Relaxed structures: FeIr2

Films of FeIr2 were cut with (001) or (100) faces. Each has the bulk's composition, and bare surfaces. Indices refer to the conventional cell of the ordered crystal (C2/m). On the hexagonal axes of the simpler crystal in which Fe and Ir aren't told apart, (001) is of the type {10-11} and (100) is of the type {10-12}. The in-plane lattice was held at the bulk's, and all atoms relaxed.

FeIr2 (C2/m), spin-polarized, not the ground state, relaxed in r2SCAN:
{"group": "C2/m", "cell": {"a": 9.85, "b": 2.707, "c": 6.376, "beta": 105.4}, "sites": [["Fe", "4i", 0.0315, 0, 0.3005], ["Ir", "4i", 0.138, 0.5, 0.0235], ["Ir", "4i", 0.1905, 0.5, 0.6315]]}

The (001) surface of FeIr2 (C2/m), 12.1 Å film, spin-polarized, not the ground state, relaxed in r2SCAN:
12
Lattice="2.7069 0 0 -1.3534 4.9251 0 0 0 23.4847" pbc="T T F"
Ir 0 4.17 6.504
Fe 0 1.449 6.758
Ir 1.353 2.913 8.474
Ir 1.353 0.291 8.852
Fe 0 1.794 10.508
Ir 1.353 4.075 10.937
Ir 1.353 0.784 12.548
Fe 0 3.065 12.977
Ir 1.353 4.568 14.633
Ir 1.353 1.947 15.01
Fe 0 3.411 16.727
Ir 0 0.689 16.981

The (001) surface of FeIr2 (C2/m), 12.1 Å film, spin-polarized, not the ground state, relaxed in PBEsol:
12
Lattice="2.6839 0 0 -1.342 4.8205 0 0 0 23.4847" pbc="T T F"
Ir 0 4.082 6.562
Fe 0 1.416 6.86
Ir 1.342 2.866 8.515
Ir 1.342 0.329 8.923
Fe 0 1.793 10.566
Ir 1.342 3.966 10.952
Ir 1.342 0.79 12.533
Fe 0 2.963 12.918
Ir 1.342 4.427 14.562
Ir 1.342 1.89 14.97
Fe 0 3.341 16.625
Ir 0 0.675 16.922

The (100) surface of FeIr2 (C2/m), 9.3 Å film, spin-polarized, not the ground state, relaxed in r2SCAN:
12
Lattice="2.7069 0 0 0 6.3768 0 0 0 21.1615" pbc="T T F"
Ir 0 1.57 6.533
Ir 0 5.374 7.007
Fe 1.353 3.326 7.789
Fe 1.353 0.654 8.503
Ir 0 4.906 9.528
Ir 0 2.306 10.035
Ir 1.353 0.322 11.127
Ir 1.353 4.098 11.633
Fe 0 1.973 12.659
Fe 0 5.678 13.372
Ir 1.353 3.63 14.154
Ir 1.353 1.057 14.628
